Relaxed structures: ZrO2

Hydrostatic pressure was applied to ZrO2. The atoms and the lattice relaxed at each pressure.

ZrO2 (Pnma), relaxed in r2SCAN+rVV10 (VASP):
{"group": "Pnma", "cell": {"a": 6.514, "b": 4.016, "c": 9.704}, "sites": [["O", "4c", 0.0024, 0.75, 0.5814], ["O", "4c", 0.2485, 0.75, 0.2499], ["Zr", "4c", 0.0012, 0.25, 0.6386]]}

ZrO2 (Pnma), at 1.5 GPa, relaxed in PBEsol (Quantum ESPRESSO):
{"group": "Pnma", "cell": {"a": 6.47, "b": 3.995, "c": 9.618}, "sites": [["O", "4c", 0.0006, 0.75, 0.582], ["O", "4c", 0.2479, 0.75, 0.249], ["Zr", "4c", 0.0012, 0.25, 0.6383]]}

ZrO2 (Pnma), at 3 GPa, relaxed in PBEsol (Quantum ESPRESSO):
{"group": "Pnma", "cell": {"a": 6.452, "b": 3.985, "c": 9.556}, "sites": [["O", "4c", 0.0005, 0.75, 0.5826], ["O", "4c", 0.2463, 0.75, 0.2481], ["Zr", "4c", 0.0019, 0.25, 0.6382]]}
